Relaxed structures: La8Bi3Te4Se

One point defect at a time was put into La8Bi3Te4Se: Se-on-Te antisite (site 1 of 2); La vacancy (next to 3 Bi and 3 Te). The perfect cell has 32 atoms. Its lattice was held, and the atoms relaxed.

La8Bi3Te4Se (R-3m), relaxed in r2SCAN+D3(BJ):
{"group": "R-3m", "cell": {"a": 9.165, "c": 22.42}, "sites": [["Bi", "9d", 0, 0.5, 0.5], ["La", "6c", 0, 0, 0.2501], ["La", "18h", 0.0107, 0.5054, 0.2474], ["Se", "3b", 0, 0, 0.5], ["Te", "3a", 0, 0, 0], ["Te", "9e", 0, 0.5, 0]]}

A neutral Se-on-Te antisite (site 1 of 2) in La8Bi3Te4Se (R-3m), 32-atom cell, relaxed in r2SCAN:
{"group": "R-3m", "cell": {"a": 9.216, "c": 45.113}, "sites": [["Bi", "18h", 0.0002, 0.5001, 0.7498], ["La", "6c", 0, 0, 0.125], ["La", "6c", 0, 0, 0.3749], ["La", "18h", 0.0009, 0.5004, 0.6253], ["La", "18h", 0.012, 0.506, 0.8767], ["Se", "3a", 0, 0, 0], ["Se", "6c", 0, 0, 0.2516], ["Te", "3b", 0, 0, 0.5], ["Te", "9d", 0, 0.5, 0.5], ["Te", "9e", 0, 0.5, 0]]}

A neutral Se-on-Te antisite (site 1 of 2) in La8Bi3Te4Se (R-3m), 32-atom cell, relaxed in PBEsol:
{"group": "R-3m", "cell": {"a": 9.08, "c": 44.34}, "sites": [["Bi", "18h", 0.0001, 0.5, 0.7499], ["La", "6c", 0, 0, 0.1253], ["La", "6c", 0, 0, 0.3745], ["La", "18h", 0.0001, 0.5, 0.6255], ["La", "18h", 0.0132, 0.5066, 0.8765], ["Se", "3a", 0, 0, 0], ["Se", "6c", 0, 0, 0.2518], ["Te", "3b", 0, 0, 0.5], ["Te", "9d", 0, 0.5, 0.5], ["Te", "9e", 0, 0.5, 0]]}

A neutral Se-on-Te antisite (site 1 of 2) in La8Bi3Te4Se (R-3m), 32-atom cell, relaxed in r2SCAN+D3(BJ):
{"group": "R-3m", "cell": {"a": 9.165, "c": 44.839}, "sites": [["Bi", "18h", 0.0002, 0.5001, 0.7498], ["La", "6c", 0, 0, 0.125], ["La", "6c", 0, 0, 0.3748], ["La", "18h", 0.0008, 0.5004, 0.6253], ["La", "18h", 0.0121, 0.5061, 0.8767], ["Se", "3a", 0, 0, 0], ["Se", "6c", 0, 0, 0.2517], ["Te", "3b", 0, 0, 0.5], ["Te", "9d", 0, 0.5, 0.5], ["Te", "9e", 0, 0.5, 0]]}

A neutral La vacancy (next to 3 Bi and 3 Te) in La8Bi3Te4Se (R-3m), 32-atom cell, relaxed in r2SCAN:
{"group": "R3m", "cell": {"a": 9.216, "c": 45.113}, "sites": [["Bi", "9b", 0.1671, 0.3341, 0.0836], ["Bi", "9b", 0.1711, 0.3422, 0.5821], ["La", "3a", 0, 0, 0.1255], ["La", "3a", 0, 0, 0.3751], ["La", "3a", 0, 0, 0.6235], ["La", "9b", 0.0043, 0.5021, 0.8766], ["La", "9b", 0.0097, 0.5049, 0.3765], ["La", "9b", 0.1684, 0.3369, 0.9563], ["La", "9b", 0.1716, 0.3433, 0.4579], ["Se", "3a", 0, 0, 0.2499], ["Se", "3a", 0, 0, 0.7505], ["Te", "3a", 0, 0, 0.0004], ["Te", "3a", 0, 0, 0.5], ["Te", "9b", 0.0016, 0.5008, 0.5007], ["Te", "9b", 0.1668, 0.3336, 0.333]]}

A neutral La vacancy (next to 3 Bi and 3 Te) in La8Bi3Te4Se (R-3m), 32-atom cell, relaxed in PBEsol:
{"group": "R3m", "cell": {"a": 9.08, "c": 44.34}, "sites": [["Bi", "9b", 0.1668, 0.3336, 0.0837], ["Bi", "9b", 0.1736, 0.3472, 0.5816], ["La", "3a", 0, 0, 0.1264], ["La", "3a", 0, 0, 0.3745], ["La", "3a", 0, 0, 0.6231], ["La", "9b", 0.0058, 0.5029, 0.8764], ["La", "9b", 0.0108, 0.5054, 0.3763], ["La", "9b", 0.1695, 0.339, 0.9567], ["La", "9b", 0.1721, 0.3442, 0.4581], ["Se", "3a", 0, 0, 0.2499], ["Se", "3a", 0, 0, 0.7505], ["Te", "3a", 0, 0, 0.0004], ["Te", "3a", 0, 0, 0.5], ["Te", "9b", 0.0055, 0.5027, 0.5012], ["Te", "9b", 0.1676, 0.3353, 0.3328]]}

A neutral La vacancy (next to 3 Bi and 3 Te) in La8Bi3Te4Se (R-3m), 32-atom cell, relaxed in r2SCAN+D3(BJ):
{"group": "R3m", "cell": {"a": 9.165, "c": 44.839}, "sites": [["Bi", "9b", 0.0004, 0.5002, 0.2496], ["Bi", "9b", 0.0109, 0.5054, 0.7515], ["La", "3a", 0, 0, 0.3768], ["La", "3a", 0, 0, 0.625], ["La", "3a", 0, 0, 0.8741], ["La", "9b", 0.0038, 0.5019, 0.377], ["La", "9b", 0.0101, 0.505, 0.8753], ["La", "9b", 0.1689, 0.3379, 0.4568], ["La", "9b", 0.1716, 0.3431, 0.9569], ["Se", "3a", 0, 0, 0.2495], ["Se", "3a", 0, 0, 0.7501], ["Te", "3a", 0, 0, 0.5], ["Te", "3a", 0, 0, 0.9996], ["Te", "9b", 0.0007, 0.5003, 0.0004], ["Te", "9b", 0.1685, 0.337, 0.8324]]}
